Nb4Ag3Al6Si3 (Pmm2)

Nb4Ag3Al6Si3 was modelled from Nb4Zn3Ga6Si3 (Pmm2; itself made from Nb2Ga3Al3 by substitution) by replacing Ga by Al, then replacing Zn by Ag.

Method
We optimised the atoms and lattice with plane-wave PBEsol in GPAW, keeping the symmetry. For comparison we relaxed it with the machine-learned potential PET-OMat-S.

Computing times, on virtual CPUs of a shared server
Method | k-points | One run
PBEsol (GPAW) | 9×4×4 | 2.3 min on 8 CPUs
PET-OMat-S | n/a | under 1 s on 1 CPU
One run is the wall time to compute the 16-atom cell from scratch, at fixed geometry with those k-points, plus any analysis of its bands, orbitals and charges, which differs between methods.

The density of states is a broadened average over interpolated bands, and can be 20% or more from the value at the Fermi level itself.

Properties
Formation energy (eV/atom): PBEsol gives −0.262, PET-OMat-S gives −0.220
Volume per atom (Å³): PBEsol gives 15.79, PET-OMat-S gives 16.26
Bulk modulus (GPa): PET-OMat-S gives 124
Density of states within 0.4 eV of E_F (states/eV per atom): PBEsol gives 0.42

It has no band gap in PBEsol, and the states at the Fermi level are mainly Nb d.

Stability
At 0 K, PET-OMat-S finds no imaginary vibration in a supercell of 32 atoms.

Structure
The crystal is orthorhombic, Pmm2 (No. 25), with a = 3.710 Å, b = 7.582 Å, c = 8.979 Å. Its sites are Si 2g (0, 0.247, 0.775), 1d (1/2, 1/2, 0.238); Ag 1c (1/2, 0, 0.235), 2h (1/2, 0.251, 0.995); Al 1a (0, 0, 0.485), 1a (0, 0, 0.014), 2h (1/2, 0.249, 0.496), 1b (0, 1/2, 0.505), 1b (0, 1/2, 0.997); Nb 2g (0, 0.279, 0.260), 1c (1/2, 0, 0.734), 1d (1/2, 1/2, 0.739).